Computed properties of Mn3Co3Al2N2 (Pmmm)

This crystal was built from Mn3Co3Ga2N2 (Pmmm; itself made from Fe3NiN by substitution) by replacing Ga by Al.

The geometry is from PBEsol (Quantum ESPRESSO, 50 Ry cutoff) under symmetry constraints. Values from the machine-learned potential MACE-MPA-0 follow a separate relaxation.

Computing times, on virtual CPUs of a shared server
Method | k-points | One run
PBEsol (Quantum ESPRESSO) | 8×8×4 | 3.1 min on 16 CPUs
MACE-MPA-0 | n/a | under 1 s on 1 CPU
One run is the wall time to compute the 10-atom cell from scratch, at fixed geometry with those k-points, plus any analysis of its bands, orbitals and charges, which differs between methods.

The density of states is a broadened average over interpolated bands, and can be 20% or more from the value at the Fermi level itself. The formation energy's elemental references include antiferromagnetic fcc Mn. The spins were started parallel, and another order may lie lower.

The crystal is orthorhombic (Pmmm). Its primitive cell in extended XYZ format, in Å:
10
Lattice="0 0 3.6891 -3.6995 0 0 0 -7.3828 0" pbc="T T T"
N -1.85 -1.857 1.845
N -1.85 -5.525 1.845
Mn -1.85 0 1.845
Mn -1.85 -1.845 0
Mn -1.85 -5.538 0
Co 0 -1.761 1.845
Co -1.85 -3.691 1.845
Co 0 -5.621 1.845
Al 0 0 0
Al 0 -3.691 0

At 0 K, MACE-MPA-0 finds no imaginary vibration in a supercell of 40 atoms.

Property | Method and value
Formation energy (eV/atom) | PBEsol gives −0.413, MACE-MPA-0 gives −0.389
Spin moment per atom (μB) | PBEsol gives 0.15
Volume per atom (Å³) | PBEsol gives 10.08, MACE-MPA-0 gives 10.68
Bulk modulus (GPa) | MACE-MPA-0 gives 185
Density of states at E_F (states/eV per atom) | PBEsol gives 0.79

It has no band gap in PBEsol, and the states at the Fermi level are mainly Mn d and Co d.